Ni3AgCu2Al2 (R3m)

Ni3AgCu2Al2 was modelled from Ni3AgCu2Sn2 (R3m; itself made from Cu3Sn by substitution) by replacing Sn by Al.

Our DFT code relaxed the cell in r2SCAN, with our DFT code's soft PAW datasets, plane waves to 500 eV, Gaussian smearing of 0.1 eV. That geometry also served for the hybrid HSE06 (our DFT code). A copy was also relaxed with the machine-learned potential MACE-MPA-0.

Computing times, on virtual CPUs of a shared AMD EPYC server
Method | k-points | One run
r2SCAN (our DFT code) | 11×11×11 | 2.6 min on 1 CPU
r2SCAN (GPAW) | 11×11×11 | not given
r2SCAN+rVV10 (our DFT code) | 11×11×11 | 1.9 min on 1 CPU
HSE06 (our DFT code) | 9×9×9 | 78 s on 12 CPUs
MACE-MPA-0 | n/a | under 1 s on 1 CPU
One run is the wall time to compute the 8-atom cell from scratch, at fixed geometry with those k-points, plus any analysis of its bands, orbitals and charges, which differs between methods.

A machine-learned potential finds that this structure, once disturbed, distorts and gains at least 33 meV per atom. The properties listed below are for a state with no moment on Ni. HSE06 tends to make a metal's bands too wide and its moments too large, so a GGA is often nearer to measurement. The density of states is a broadened average over interpolated bands, and can be 20% or more from the value at the Fermi level itself.

Property | r2SCAN | HSE06 | MACE-MPA-0
Formation energy (eV/atom) | −0.180 | n/a | −0.190
Volume per atom (Å³) | 12.28 | n/a | 12.68
Density of states at E_F (states/eV per atom) | 0.51 | 0.37 | n/a

It has no band gap in r2SCAN. It has none in HSE06 either.

At 0 K, MACE-MPA-0 finds almost no stiffness against one strain.

The crystal is trigonal (R3m). Its primitive cell in POSCAR format:
Ni3AgCu2Al2
1.0
-4.088 0 0
2.044 -3.5403 0
2.044 1.1801 6.7859
Ni Cu Ag Al
3 2 1 2
Direct
0.2661 0.1331 0.3992
0.5028 0.2514 0.7542
0.7537 0.8768 0.6305
0.7419 0.3709 0.1128
0.2414 0.6207 0.8622
0.4985 0.7493 0.2478
0.991 0.9955 0.9865
0.0045 0.5022 0.5067